Relaxed structures: HfS2

The crystal structure of HfS2 was changed from octahedral (1T) to trigonal prismatic (2H) or pyrite. The composition was held, and the atoms and the lattice relaxed within each structure's symmetry.

HfS2 (P63/mmc), relaxed in PBE+D3(BJ) (GPAW):
{"group": "P6_3/mmc", "cell": {"a": 3.509, "c": 12.032}, "sites": [["Hf", "2c", "1/3", "2/3", 0.25], ["S", "4f", "1/3", "2/3", 0.6199]]}
